Fe5SnAl4 (P4/mmm)

This crystal was built from Fe5GaAl4 (P4/mmm) by replacing Ga by Sn.

How was it computed?
VASP relaxed the cell in PBEsol, with PBE PAW potentials (Al, Fe, Sn_d), a 450 eV cutoff, Gaussian smearing of 0.1 eV. A copy was also relaxed with the machine-learned potential SevenNet-l3i5.

Computing times, on virtual CPUs of a shared Intel Xeon server
Method | k-points | One run
PBEsol (VASP) | 12×12×2 | not given
SevenNet-l3i5 | n/a | 1.6 s on 1 CPU
PBEsol+DMFT (w2dynamics) | 12×12×2 | 20 min on 8 CPUs
One run is the wall time to compute the 10-atom cell from scratch, at fixed geometry with those k-points, plus any analysis of its bands, orbitals and charges, which differs between methods. DMFT's k-points and times are for primitive cells, which can have fewer atoms, and one run covers its bands and all the iterations of its loop.

A machine-learned potential finds that this structure, once disturbed, distorts and gains at least 5 meV per atom. In a related crystal, the magnetocrystalline anisotropy (positive for an easy axis) still moved with levels on about a quarter more k-points along each axis than its usual fine mesh. The anisotropy is the energy with the spins across an axis, as a mean over such directions, less that with them along it. Here that axis is the crystal's main axis of symmetry. It is the spin-orbit part alone, with no dipolar or shape energy, for a perfectly ordered crystal at 0 K, from the magnetic force theorem on a finer k-mesh than the one listed (in the first method, 22×22×5). In tests on 17 metals, PBEsol gave the measured sign for 16, but came within a factor of two for only 10. The spins were started parallel, and another order may lie lower.

Where are the atoms?
Tetragonal, P4/mmm (No. 123), with a = 2.909 Å, c = 14.347 Å
Al 2h (1/2, 1/2, 0.0967), 2h (1/2, 1/2, 0.2906)
Fe 1a (0, 0, 0), 2g (0, 0, 0.1934), 2g (0, 0, 0.3892)
Sn 1d (1/2, 1/2, 1/2)

What does the calculation predict?
Property | Method and value
Formation energy (eV/atom) | PBEsol gives −0.235, SevenNet-l3i5 gives −0.289
Spin moment per atom (μB) | PBEsol gives 0.26
Volume per atom (Å³) | PBEsol gives 12.14, SevenNet-l3i5 gives 12.69
Magnetocrystalline anisotropy (positive for an easy axis), in meV/atom | PBEsol gives 0.025

It has no band gap in PBEsol, and the states at the Fermi level are mainly Fe d. r2SCAN in the program VASP has no result, as its relaxation didn't settle in 14 steps. Dynamical mean-field theory (PBEsol+DMFT in w2dynamics; U = 6.6 eV and J = 0.82 eV on Fe d) describes the paramagnet at 600 K. Such results depend on U and J. The paramagnet is a Fermi liquid. It has a mass enhancement of 1.7 and no large unscreened d moment.

What is known of its stability?
At 0 K, SevenNet-l3i5 finds no imaginary vibration in a supercell of 40 atoms.